Relaxed structures: La6CoZn2

One point defect at a time was put into La6CoZn2: La vacancy (14-fold site); Co interstitial. The perfect cell has 27 atoms. Its lattice was held, and the atoms relaxed.

A neutral La vacancy (14-fold site) in La6CoZn2 (P-62m), 27-atom cell, relaxed in r2SCAN (doubtful: the result may have an error that comes from the set-up or the analysis):
{"group": "Amm2", "cell": {"a": 11.443, "b": 15.219, "c": 8.787}, "sites": [["Co", "2b", 0.5, 0, 0.9834], ["Co", "4c", 0.1748, 0, 0.0717], ["La", "2b", 0.5, 0, 0.4311], ["La", "4c", 0.1574, 0, 0.4212], ["La", "4c", 0.3376, 0, 0.7883], ["La", "4d", 0, 0.1097, 0.0801], ["La", "4e", 0.5, 0.2016, 0.7939], ["La", "8f", 0.1601, 0.1938, 0.7754], ["La", "8f", 0.336, 0.1221, 0.1233], ["Zn", "4d", 0, 0.1753, 0.4682], ["Zn", "8f", 0.3316, 0.1684, 0.4949]]}

A neutral La vacancy (14-fold site) in La6CoZn2 (P-62m), 27-atom cell, relaxed in PBEsol (doubtful: the result may have an error that comes from the set-up or the analysis):
{"group": "Amm2", "cell": {"a": 11.034, "b": 15.003, "c": 8.662}, "sites": [["Co", "2a", 0, 0, 0.9972], ["Co", "4c", 0.3216, 0, 0.058], ["La", "2a", 0, 0, 0.4277], ["La", "4c", 0.1611, 0, 0.778], ["La", "4c", 0.3408, 0, 0.4182], ["La", "4d", 0, 0.2013, 0.7915], ["La", "4e", 0.5, 0.1115, 0.0902], ["La", "8f", 0.1622, 0.1233, 0.1252], ["La", "8f", 0.3396, 0.1933, 0.78], ["Zn", "4e", 0.5, 0.1742, 0.4727], ["Zn", "8f", 0.1705, 0.1693, 0.4932]]}

A neutral Co interstitial in La6CoZn2 (P-62m), 27-atom cell, relaxed in r2SCAN:
28
Lattice="8.7867 0 0 -4.3933 7.6095 0 0 0 11.4427" pbc="T T T"
Co -0.028 0.312 0.093
Zn 0.037 5.11 1.456
La 1.003 1.739 1.699
La 2.22 7.602 1.928
Zn 4.472 2.606 1.991
La 5.419 5.796 2.111
La -1.501 3.26 3.719
Co 4.216 7.272 3.745
La 3.578 0.136 3.857
La 2.617 4.39 3.868
Co 5.128 3.025 4.33
La 6.633 0.147 5.585
Zn 0.103 5.217 5.71
La 5.41 5.669 5.71
La 1.049 1.561 5.846
Zn 4.231 2.459 6.432
La -1.663 3.223 7.52
Co 0.027 0.183 7.556
La 2.493 4.659 7.803
La -0.823 7.413 7.848
Zn 4.446 2.582 9.093
La 6.852 0.197 9.429
La 1.108 1.97 9.489
La -3.354 6.048 9.671
Zn 0.018 5.145 9.896
La 6.877 3.105 11.226
La 2.724 4.46 11.263
La 3.574 0.182 11.419

A neutral Co interstitial in La6CoZn2 (P-62m), 27-atom cell, relaxed in PBEsol:
28
Lattice="8.6622 0 0 -4.3311 7.5017 0 0 0 11.0341" pbc="T T T"
Co -0.037 0.105 0.013
Zn 0.034 5.063 1.479
La 1.046 1.742 1.704
La 2.283 7.486 1.809
Zn 4.409 2.551 1.89
La -3.266 5.688 1.977
La -1.514 3.163 3.581
La 3.616 0.125 3.696
La 2.536 4.442 3.656
Co 4.284 7.465 3.653
Co 4.884 3.239 4.185
La 6.553 0.174 5.45
La 1.083 1.712 5.527
Zn 0.061 5.105 5.486
La 5.351 5.657 5.516
Zn 4.201 2.389 6.248
Co -0.018 0.081 7.309
La -1.651 3.175 7.324
La 2.46 4.574 7.447
La -0.836 7.296 7.531
Zn 4.343 2.521 8.874
La 6.641 0.097 9.126
La 1.056 1.846 9.118
La -3.321 5.802 9.281
Zn 0.023 5.029 9.507
La 6.837 3.033 10.893
La 2.675 4.407 10.932
La 3.522 0.15 10.999
